Relaxed structures: TiNb2N3

The amount of Hf in TiNb2N3 was varied, by putting it in place of one Nb atom (site 1 of 2) in cells of 24 and 12 atoms. In each cell the atoms and the lattice relaxed.

Hf substituting for Nb (site 1 of 2) in TiNb2N3 (Cmcm), 12.5% Hf, relaxed in r2SCAN:
24
Lattice="5.9526 -0.001 0 2.9763 -0.0005 -5.4156 1.4868 7.7185 0" pbc="T T T"
N 7.439 7.714 -5.413
Nb 2.987 1.673 -4.062
Nb 5.94 1.667 -4.062
Nb 4.463 4.278 -4.062
Hf 7.439 4.282 -4.062
Ti 5.929 6.914 -4.062
Ti 8.949 6.907 -4.062
N 2.977 -0.001 -2.706
N 7.44 2.536 -2.69
N 4.465 2.554 -2.7
N 2.988 5.171 -2.702
N 5.938 5.17 -2.701
N 7.439 7.714 -2.71
Ti 1.489 0.84 -1.359
Nb 2.976 3.422 -1.354
Nb 5.953 3.422 -1.354
Nb 4.464 6.034 -1.351
Nb 7.44 6.034 -1.357
Ti 4.465 0.84 -1.349
N 5.953 -0.001 -0.002
N 4.463 2.537 -0.018
N 1.488 2.555 -0.008
N 2.962 5.17 -0.006
N 5.965 5.17 -0.006

Hf substituting for Nb (site 1 of 2) in TiNb2N3 (Cmcm), 12.5% Hf, relaxed in PBEsol:
24
Lattice="5.9237 -0.0013 0 2.9618 -0.0006 -5.3618 1.4793 7.6761 0" pbc="T T T"
N 7.403 7.674 -5.36
Nb 2.97 1.662 -4.021
Nb 5.914 1.66 -4.021
Nb 4.441 4.261 -4.021
Hf 7.403 4.265 -4.021
Ti 5.906 6.865 -4.021
Ti 8.899 6.86 -4.021
N 2.962 0 -2.678
N 4.443 2.539 -2.675
N 7.404 2.517 -2.662
N 2.977 5.144 -2.673
N 5.906 5.144 -2.672
N 7.403 7.674 -2.683
Ti 1.482 0.837 -1.343
Ti 4.444 0.836 -1.337
Nb 2.962 3.402 -1.341
Nb 5.924 3.401 -1.34
Nb 4.442 6.003 -1.337
Nb 7.404 6.002 -1.344
N 5.924 -0.001 -0.002
N 1.481 2.54 -0.006
N 4.442 2.518 -0.019
N 2.944 5.144 -0.009
N 5.939 5.144 -0.008

Hf substituting for Nb (site 1 of 2) in TiNb2N3 (Cmcm), 25% Hf, relaxed in r2SCAN:
12
Lattice="2.9884 0 0 0 0 5.4108 1.4942 -7.7573 0" pbc="T T T"
Nb 1.494 -6.092 1.353
Hf 2.988 -3.454 1.353
Ti 1.494 -0.784 1.353
N 2.988 -5.21 2.725
N 1.494 -2.553 2.717
N 2.988 -0.005 2.706
Ti 2.988 -6.902 4.058
Nb 1.494 -4.327 4.058
Nb 2.988 -1.692 4.058
N 2.988 -5.21 5.392
N 1.494 -2.553 5.4
N 2.988 -0.005 5.41

Hf substituting for Nb (site 1 of 2) in TiNb2N3 (Cmcm), 25% Hf, relaxed in PBEsol:
12
Lattice="2.9736 0 0 0 0 5.3589 1.4868 -7.7139 0" pbc="T T T"
Nb 1.487 -6.057 1.34
Hf 2.974 -3.426 1.34
Ti 1.487 -0.796 1.34
N 2.974 -5.185 2.699
N 1.487 -2.535 2.696
N 0 -0.001 2.682
Ti 2.974 -6.866 4.019
Nb 1.487 -4.302 4.019
Nb 2.974 -1.679 4.019
N 2.974 -5.185 5.339
N 1.487 -2.535 5.342
N 0 -0.001 5.357
